Relaxed structures: Ag

In pure Ag, a fraction x of the Ag atoms was replaced by Pd. Every composition used one cell of 4 atoms, and the atoms and the lattice relaxed.

AgPd (P4/mmm), relaxed in LDA (SIESTA):
{"group": "P4/mmm", "cell": {"a": 2.752, "c": 3.978}, "sites": [["Ag", "1d", 0.5, 0.5, 0.5], ["Pd", "1a", 0, 0, 0]]}

AgPd3 (Pm-3m), relaxed in LDA (SIESTA):
{"group": "Pm-3m", "cell": {"a": 3.874}, "sites": [["Ag", "1b", 0.5, 0.5, 0.5], ["Pd", "3d", 0, 0, 0.5]]}
